Triclinic C30H12S4 from first principles

This crystal was modelled from C30H12O4 (P-1) by replacing O by S.

How was it computed?
Our DFT code relaxed the cell in rVV10, with our DFT code's soft PAW datasets, plane waves to 420 eV, Gaussian smearing of 0.02 eV. That geometry also served for the hybrid HSE06+D3(BJ) (VASP).

Computing times, on virtual CPUs of a shared AMD EPYC server
Method | k-points | One run
rVV10 (our DFT code) | 3×3×2 | 60 s on 4 CPUs
mBEEF (VASP) | 3×3×2 | not given
r2SCAN+D3(BJ) (VASP) | 3×3×2 | not given
r2SCAN+D3(BJ) (our DFT code) | 3×3×2 | 43 s on 4 CPUs
PBE0 (VASP) | 2×1×1 | not given
HSE06+D3(BJ) (VASP) | 2×2×2 | not given
One run is the wall time to compute the 92-atom cell from scratch, at fixed geometry with those k-points, plus any analysis of its bands, orbitals and charges, which differs between methods. Semilocal runs correct the energies, forces and stresses of HSE06+D3(BJ) (VASP) for a coarse k-mesh, and a single run's time leaves them out.

An atom moved by 1.2 Å as the cell relaxed, so its bonds may not be those that it was built with. The cell's proportions changed by 28% as it relaxed. The formation energy's elemental references include diamond-cubic C and the S8 molecule. The HSE06+D3(BJ) k-mesh is coarse, which can put its gap about 0.05 eV off.

Where are the atoms?
The crystal is triclinic (P-1). Its primitive cell in POSCAR format:
C30H12S4
1.0
10.3484 -0.1368 0.7661
4.077 8.1898 0.3285
4.728 1.2479 12.5094
H C S
24 60 8
Direct
0.2316 0.4984 0.2713
0.7684 0.5016 0.7287
0.3725 0.5191 0.0736
0.6275 0.4809 0.9264
0.4422 0.2971 0.9632
0.5578 0.7029 0.0368
0.3404 0.0801 0.0503
0.6596 0.9199 0.9497
0.2209 0.9555 0.1095
0.7791 0.0445 0.8905
0.0869 0.7654 0.1877
0.9131 0.2346 0.8123
0.7544 0.2071 0.0563
0.2456 0.7929 0.9437
0.8627 0.421 0.9941
0.1373 0.579 0.0059
0.9004 0.5276 0.1284
0.0996 0.4724 0.8716
0.8099 0.4339 0.3253
0.1901 0.5661 0.6747
0.7464 0.3559 0.4726
0.2536 0.6441 0.5274
0.6078 0.3132 0.6687
0.3922 0.6868 0.3313
0.8199 0.6845 0.5334
0.1801 0.3155 0.4666
0.0084 0.818 0.3554
0.9916 0.182 0.6446
0.0007 0.9079 0.4295
0.9993 0.0921 0.5705
0.0764 0.0243 0.3825
0.9236 0.9757 0.6175
0.0758 0.121 0.452
0.9242 0.879 0.548
0.15 0.2374 0.4019
0.85 0.7626 0.5981
0.2133 0.267 0.2818
0.7867 0.733 0.7182
0.2591 0.4021 0.2256
0.7409 0.5979 0.7744
0.3393 0.4137 0.1135
0.6607 0.5863 0.8865
0.3762 0.2909 0.0512
0.6238 0.7091 0.9488
0.3193 0.1675 0.1013
0.6807 0.8325 0.8987
0.2323 0.1562 0.2158
0.7677 0.8438 0.7842
0.159 0.0382 0.2664
0.841 0.9618 0.7336
0.1643 0.9407 0.1983
0.8357 0.0593 0.8017
0.0893 0.8338 0.2414
0.9107 0.1662 0.7586
0.2906 0.0555 0.8109
0.7094 0.9445 0.1891
0.5122 0.1598 0.648
0.4878 0.8402 0.352
0.5029 0.0798 0.5762
0.4971 0.9202 0.4238
0.5851 0.1058 0.4599
0.4149 0.8942 0.5401
0.5834 0.0267 0.3812
0.4166 0.9733 0.6188
0.6678 0.0543 0.2669
0.3322 0.9457 0.7331
0.7266 0.1859 0.2283
0.2734 0.8141 0.7717
0.7698 0.2519 0.1159
0.2302 0.7481 0.8841
0.8309 0.3725 0.0807
0.1691 0.6275 0.9193
0.8515 0.4331 0.1564
0.1485 0.5669 0.8436
0.8018 0.3782 0.2673
0.1982 0.6218 0.7327
0.7357 0.257 0.3058
0.2643 0.743 0.6942
0.67 0.2102 0.4223
0.33 0.7898 0.5777
0.6802 0.2788 0.4995
0.3198 0.7212 0.5005
0.6026 0.2552 0.6102
0.3974 0.7448 0.3898
0.6954 0.59 0.5726
0.3046 0.41 0.4274
0.9118 0.6874 0.3928
0.0882 0.3126 0.6072
0.1355 0.1015 0.9262
0.8645 0.8985 0.0738
0.4021 0.1655 0.7865
0.5979 0.8345 0.2135

What does the calculation predict?
Band gap (eV): rVV10 gives 0.65, HSE06+D3(BJ) gives 1.40
Formation energy (eV/atom): rVV10 gives −0.018
Volume per atom (Å³): rVV10 gives 11.27
Bulk modulus (GPa): rVV10 gives 12

In rVV10 the gap is nearly direct; the valence edge is mainly S p; the conduction edge is mainly C p and S p. PBE0 typically makes a semiconductor's gap 0.5 eV too wide. The hybrid PBE0 in the program VASP disagrees on the band gap, giving 2.06 eV. The machine-learned potential MACE-MPA-0+D3(BJ) has no result, as its relaxation didn't settle in 90 steps.

What is known of its stability?
At 0 K, rVV10 finds no imaginary vibration at the zone centre.